Relaxed structures: CdCN2

In CdCN2, one Cd atom in 16 was replaced by Ti, Ge or Pt. All runs used one cell of 64 atoms, in which the atoms and the lattice relaxed.

Ti substituting for Cd in CdCN2 (R-3m), 1 in 16, spin-polarized, relaxed in HSE06:
{"group": "R-3m", "cell": {"a": 14.211, "c": 14.505}, "sites": [["C", "3b", 0, 0, 0.5], ["C", "9d", 0, 0.5, 0.5], ["C", "18g", 0, 0.251, 0.5], ["C", "18h", 0.0813, 0.1627, 0.1665], ["Cd", "9e", 0, 0.5, 0], ["Cd", "18f", 0, 0.2474, 0], ["Cd", "18h", 0.0835, 0.167, 0.6665], ["N", "6c", 0, 0, 0.4157], ["N", "18h", 0.0017, 0.5009, 0.5843], ["N", "18h", 0.0784, 0.1567, 0.0824], ["N", "18h", 0.0835, 0.1671, 0.2509], ["N", "36i", 0.0013, 0.2517, 0.5843], ["Ti", "3a", 0, 0, 0]]}

Ti substituting for Cd in CdCN2 (R-3m), 1 in 16, spin-polarized, relaxed in PBEsol:
{"group": "R-3m", "cell": {"a": 13.994, "c": 14.548}, "sites": [["C", "3b", 0, 0, 0.5], ["C", "9d", 0, 0.5, 0.5], ["C", "18g", 0, 0.2522, 0.5], ["C", "18h", 0.0796, 0.1592, 0.1668], ["Cd", "9e", 0, 0.5, 0], ["Cd", "18f", 0, 0.2462, 0], ["Cd", "18h", 0.0837, 0.1674, 0.6659], ["N", "6c", 0, 0, 0.4152], ["N", "18h", 0.0029, 0.5015, 0.5848], ["N", "18h", 0.0747, 0.1493, 0.0823], ["N", "18h", 0.0836, 0.1671, 0.2514], ["N", "36i", 0.0018, 0.2531, 0.5848], ["Ti", "3a", 0, 0, 0]]}

Ti substituting for Cd in CdCN2 (R-3m), 1 in 16, spin-polarized, relaxed in r2SCAN:
{"group": "R-3m", "cell": {"a": 14.106, "c": 14.571}, "sites": [["C", "3b", 0, 0, 0.5], ["C", "9d", 0, 0.5, 0.5], ["C", "18g", 0, 0.2515, 0.5], ["C", "18h", 0.0808, 0.1616, 0.1666], ["Cd", "9e", 0, 0.5, 0], ["Cd", "18f", 0, 0.2469, 0], ["Cd", "18h", 0.0836, 0.1672, 0.6664], ["N", "6c", 0, 0, 0.4158], ["N", "18h", 0.0021, 0.501, 0.5842], ["N", "18h", 0.077, 0.1539, 0.0826], ["N", "18h", 0.0836, 0.1673, 0.2508], ["N", "36i", 0.0016, 0.2523, 0.5842], ["Ti", "3a", 0, 0, 0]]}

Ti substituting for Cd in CdCN2 (R-3m), 1 in 16, spin-polarized, relaxed in r2SCAN+rVV10:
{"group": "R-3m", "cell": {"a": 14.003, "c": 14.583}, "sites": [["C", "3b", 0, 0, 0.5], ["C", "9d", 0, 0.5, 0.5], ["C", "18g", 0, 0.2516, 0.5], ["C", "18h", 0.0807, 0.1614, 0.1666], ["Cd", "9e", 0, 0.5, 0], ["Cd", "18f", 0, 0.2468, 0], ["Cd", "18h", 0.0836, 0.1672, 0.6664], ["N", "6c", 0, 0, 0.4158], ["N", "18h", 0.002, 0.501, 0.5842], ["N", "18h", 0.0768, 0.1535, 0.0827], ["N", "18h", 0.0837, 0.1673, 0.2507], ["N", "36i", 0.0016, 0.2524, 0.5842], ["Ti", "3a", 0, 0, 0]]}

Ge substituting for Cd in CdCN2 (R-3m), 1 in 16, relaxed in HSE06:
{"group": "R-3m", "cell": {"a": 14.283, "c": 14.503}, "sites": [["C", "3b", 0, 0, 0.5], ["C", "9d", 0, 0.5, 0.5], ["C", "18g", 0, 0.2498, 0.5], ["C", "18h", 0.0839, 0.1678, 0.1665], ["Cd", "9e", 0, 0.5, 0], ["Cd", "18f", 0, 0.2505, 0], ["Cd", "18h", 0.0832, 0.1664, 0.6668], ["Ge", "3a", 0, 0, 0], ["N", "6c", 0, 0, 0.4157], ["N", "18h", 0.0003, 0.5001, 0.4156], ["N", "18h", 0.0832, 0.1665, 0.2509], ["N", "18h", 0.0842, 0.1684, 0.0821], ["N", "36i", 0.0002, 0.2499, 0.4156]]}

Ge substituting for Cd in CdCN2 (R-3m), 1 in 16, relaxed in PBEsol:
{"group": "R-3m", "cell": {"a": 14.102, "c": 14.514}, "sites": [["C", "3b", 0, 0, 0.5], ["C", "9d", 0, 0.5, 0.5], ["C", "18g", 0, 0.2499, 0.5], ["C", "18h", 0.0838, 0.1677, 0.1665], ["Cd", "9e", 0, 0.5, 0], ["Cd", "18f", 0, 0.2504, 0], ["Cd", "18h", 0.0832, 0.1664, 0.6669], ["Ge", "3a", 0, 0, 0], ["N", "6c", 0, 0, 0.415], ["N", "18h", 0.0001, 0.5001, 0.415], ["N", "18h", 0.0833, 0.1666, 0.2515], ["N", "18h", 0.0838, 0.1676, 0.0813], ["N", "36i", 0.0001, 0.2499, 0.415]]}

Ge substituting for Cd in CdCN2 (R-3m), 1 in 16, relaxed in r2SCAN:
{"group": "R-3m", "cell": {"a": 14.192, "c": 14.556}, "sites": [["C", "3b", 0, 0, 0.5], ["C", "9d", 0, 0.5, 0.5], ["C", "18g", 0, 0.2498, 0.5], ["C", "18h", 0.0839, 0.1677, 0.1665], ["Cd", "9e", 0, 0.5, 0], ["Cd", "18f", 0, 0.2505, 0], ["Cd", "18h", 0.0832, 0.1664, 0.6668], ["Ge", "3a", 0, 0, 0], ["N", "6c", 0, 0, 0.4157], ["N", "18h", 0.0002, 0.5001, 0.4157], ["N", "18h", 0.0832, 0.1664, 0.2508], ["N", "18h", 0.0841, 0.1681, 0.082], ["N", "36i", 0.0002, 0.2499, 0.4157]]}

Ge substituting for Cd in CdCN2 (R-3m), 1 in 16, relaxed in r2SCAN+rVV10:
{"group": "R-3m", "cell": {"a": 14.091, "c": 14.563}, "sites": [["C", "3b", 0, 0, 0.5], ["C", "9d", 0, 0.5, 0.5], ["C", "18g", 0, 0.2498, 0.5], ["C", "18h", 0.0838, 0.1676, 0.1664], ["Cd", "9e", 0, 0.5, 0], ["Cd", "18f", 0, 0.2504, 0], ["Cd", "18h", 0.0832, 0.1664, 0.6668], ["Ge", "3a", 0, 0, 0], ["N", "6c", 0, 0, 0.4157], ["N", "18h", 0.0002, 0.5001, 0.4157], ["N", "18h", 0.0832, 0.1664, 0.2507], ["N", "18h", 0.0839, 0.1679, 0.082], ["N", "36i", 0.0002, 0.2499, 0.4157]]}

Pt substituting for Cd in CdCN2 (R-3m), 1 in 16, spin-polarized, relaxed in HSE06:
{"group": "R-3m", "cell": {"a": 14.245, "c": 14.464}, "sites": [["C", "3b", 0, 0, 0.5], ["C", "9d", 0, 0.5, 0.5], ["C", "18g", 0, 0.2501, 0.5], ["C", "18h", 0.0816, 0.1632, 0.1648], ["Cd", "9e", 0, 0.5, 0], ["Cd", "18f", 0, 0.2485, 0], ["Cd", "18h", 0.0834, 0.1667, 0.6672], ["N", "6c", 0, 0, 0.4154], ["N", "18h", 0.0001, 0.5001, 0.5845], ["N", "18h", 0.0806, 0.1612, 0.0801], ["N", "18h", 0.0828, 0.1655, 0.2493], ["N", "36i", 0, 0.2502, 0.5846], ["Pt", "3a", 0, 0, 0]]}

Pt substituting for Cd in CdCN2 (R-3m), 1 in 16, spin-polarized, relaxed in PBEsol:
{"group": "R-3m", "cell": {"a": 14.065, "c": 14.466}, "sites": [["C", "3b", 0, 0, 0.5], ["C", "9d", 0, 0.5, 0.5], ["C", "18g", 0, 0.2502, 0.5], ["C", "18h", 0.0811, 0.1622, 0.1643], ["Cd", "9e", 0, 0.5, 0], ["Cd", "18f", 0, 0.2486, 0], ["Cd", "18h", 0.0833, 0.1666, 0.6674], ["N", "6c", 0, 0, 0.4147], ["N", "18h", 0.0003, 0.5002, 0.5852], ["N", "18h", 0.0793, 0.1586, 0.0788], ["N", "18h", 0.0829, 0.1657, 0.2496], ["N", "36i", 0.0003, 0.2504, 0.5853], ["Pt", "3a", 0, 0, 0]]}

Pt substituting for Cd in CdCN2 (R-3m), 1 in 16, spin-polarized, relaxed in r2SCAN:
{"group": "R-3m", "cell": {"a": 14.157, "c": 14.522}, "sites": [["C", "3b", 0, 0, 0.5], ["C", "9d", 0, 0.5, 0.5], ["C", "18g", 0, 0.2502, 0.5], ["C", "18h", 0.0817, 0.1634, 0.1649], ["Cd", "9e", 0, 0.5, 0], ["Cd", "18f", 0, 0.2487, 0], ["Cd", "18h", 0.0834, 0.1667, 0.6672], ["N", "6c", 0, 0, 0.4155], ["N", "18h", 0.0001, 0.5001, 0.5845], ["N", "18h", 0.0807, 0.1614, 0.0802], ["N", "18h", 0.0828, 0.1657, 0.2495], ["N", "36i", 0.0001, 0.2502, 0.5845], ["Pt", "3a", 0, 0, 0]]}

Pt substituting for Cd in CdCN2 (R-3m), 1 in 16, spin-polarized, relaxed in r2SCAN+rVV10:
{"group": "R-3m", "cell": {"a": 14.056, "c": 14.531}, "sites": [["C", "3b", 0, 0, 0.5], ["C", "9d", 0, 0.5, 0.5], ["C", "18g", 0, 0.2502, 0.5], ["C", "18h", 0.0817, 0.1634, 0.1649], ["Cd", "9e", 0, 0.5, 0], ["Cd", "18f", 0, 0.2487, 0], ["Cd", "18h", 0.0834, 0.1667, 0.6672], ["N", "6c", 0, 0, 0.4155], ["N", "18h", 0.0002, 0.5001, 0.5844], ["N", "18h", 0.0806, 0.1613, 0.0803], ["N", "18h", 0.0829, 0.1658, 0.2494], ["N", "36i", 0.0001, 0.2503, 0.5845], ["Pt", "3a", 0, 0, 0]]}
